Relaxed structures: Ni3Cu

In Ni3Cu, every Ni atom was replaced by Mn, Fe or Co. Each began in the structure of Ni3Cu, and the atoms and the lattice relaxed within its symmetry.

Ni3Cu (Pmmn), spin-polarized, relaxed in PBEsol (VASP):
{"group": "Pmmn", "origin": 2, "cell": {"a": 4.054, "b": 4.923, "c": 4.254}, "sites": [["Cu", "2b", 0.25, 0.75, 0.1661], ["Ni", "2a", 0.25, 0.25, 0.1695], ["Ni", "4e", 0.25, 0.0004, 0.6657]]}

Mn3Cu (Pmmn), spin-polarized, relaxed in PBEsol (VASP) (doubtful):
{"group": "Pmmn", "origin": 2, "cell": {"a": 3.99, "b": 4.964, "c": 4.316}, "sites": [["Cu", "2b", 0.25, 0.75, 0.1642], ["Mn", "2a", 0.25, 0.25, 0.1776], ["Mn", "4e", 0.25, 0.5016, 0.6674]]}

Fe3Cu (Fm-3m), spin-polarized, unstable to distortion according to a learned potential, relaxed in PBEsol (VASP):
{"group": "Fm-3m", "cell": {"a": 5.649}, "sites": [["Cu", "4b", 0, 0, 0.5], ["Fe", "4a", 0, 0, 0], ["Fe", "8c", 0.25, 0.25, 0.25]]}

Mn3Cu (Pmmn), held on the lattice of Ni3Cu, spin-polarized, relaxed in PBEsol (VASP) (doubtful):
{"group": "Pmmn", "origin": 2, "cell": {"a": 4.054, "b": 4.923, "c": 4.254}, "sites": [["Cu", "2b", 0.25, 0.75, 0.1658], ["Mn", "2a", 0.25, 0.25, 0.1749], ["Mn", "4e", 0.25, 0.5013, 0.6684]]}
